Relaxed structures: Hf2ZrTi2N5

Films of Hf2ZrTi2N5 with (010) faces were cut to different thicknesses. Each has the bulk's composition, and bare surfaces. Indices refer to the conventional cell of the ordered crystal (Imm2). The in-plane lattice was held at the bulk's, and all atoms relaxed.

The (010) surface of Hf2ZrTi2N5 (Imm2), 4.4 Å film, relaxed in PBEsol (Quantum ESPRESSO):
20
Lattice="15.5373 0 0 0 3.1142 0 0 0 15.2106" pbc="T T F"
N 6.164 0 6.438
N 9.454 0 6.379
Zr 7.859 1.557 6.433
N 3.018 0 6.471
Hf 4.563 1.557 6.489
N 0.027 0 6.56
N 12.421 0 6.6
Ti 10.847 1.557 6.647
Hf 14.016 1.557 6.627
Ti 1.549 1.557 6.727
Ti 9.318 0 8.483
Ti 3.078 0 8.564
Hf 6.247 0 8.583
N 4.653 1.557 8.61
Hf 12.332 0 8.722
N 7.796 1.557 8.651
N 10.787 1.557 8.74
Zr 0.09 0 8.778
N 1.685 1.557 8.832
N 13.933 1.557 8.773

The (010) surface of Hf2ZrTi2N5 (Imm2), 6.6 Å film, relaxed in PBEsol (Quantum ESPRESSO):
30
Lattice="15.5373 0 0 0 3.1142 0 0 0 17.4211" pbc="T T F"
N 0.028 0 6.404
N 6.165 0 6.402
N 12.412 0 6.445
N 3.04 0 6.482
N 9.432 0 6.476
Hf 4.587 1.557 6.615
Zr 7.836 1.557 6.588
Hf 13.993 1.557 6.58
Ti 1.561 1.557 6.715
Ti 10.858 1.557 6.711
Zr 0.058 0 8.711
Ti 3.056 0 8.711
Hf 6.235 0 8.711
Ti 9.355 0 8.711
Hf 12.37 0 8.711
N 1.643 1.557 8.711
N 4.611 1.557 8.711
N 7.833 1.557 8.711
N 10.818 1.557 8.711
N 13.949 1.557 8.711
Ti 1.561 1.557 10.706
Ti 10.858 1.557 10.71
Hf 4.587 1.557 10.806
Zr 7.836 1.557 10.833
Hf 13.993 1.557 10.841
N 3.04 0 10.939
N 9.432 0 10.945
N 0.028 0 11.017
N 6.165 0 11.019
N 12.412 0 10.976

The (010) surface of Hf2ZrTi2N5 (Imm2), 8.8 Å film, relaxed in PBEsol (Quantum ESPRESSO):
40
Lattice="15.5373 0 0 0 3.1142 0 0 0 19.6317" pbc="T T F"
N 6.159 0 6.404
N 0.03 0 6.459
N 3.023 0 6.516
N 9.448 0 6.48
N 12.412 0 6.506
Zr 7.848 1.557 6.513
Hf 4.572 1.557 6.572
Hf 13.995 1.557 6.599
Ti 1.542 1.557 6.731
Ti 10.867 1.557 6.709
N 4.621 1.557 8.642
N 7.824 1.557 8.617
Ti 3.054 0 8.74
Hf 6.237 0 8.695
Ti 9.355 0 8.7
N 10.814 1.557 8.733
N 13.945 1.557 8.703
Zr 0.069 0 8.767
Hf 12.363 0 8.771
N 1.659 1.557 8.766
N 3.046 0 10.898
N 6.176 0 10.929
N 9.427 0 10.866
Ti 1.586 1.557 10.932
Hf 4.594 1.557 10.861
Zr 7.838 1.557 10.864
Ti 10.823 1.557 10.891
Hf 14.005 1.557 10.937
N 0.056 0 11.014
N 12.389 0 10.989
Ti 3.099 0 12.923
Ti 9.31 0 12.901
Hf 6.226 0 13.033
Zr 0.079 0 13.118
Hf 12.341 0 13.06
N 4.643 1.557 13.126
N 10.791 1.557 13.115
N 1.68 1.557 13.151
N 7.799 1.557 13.172
N 13.927 1.557 13.228
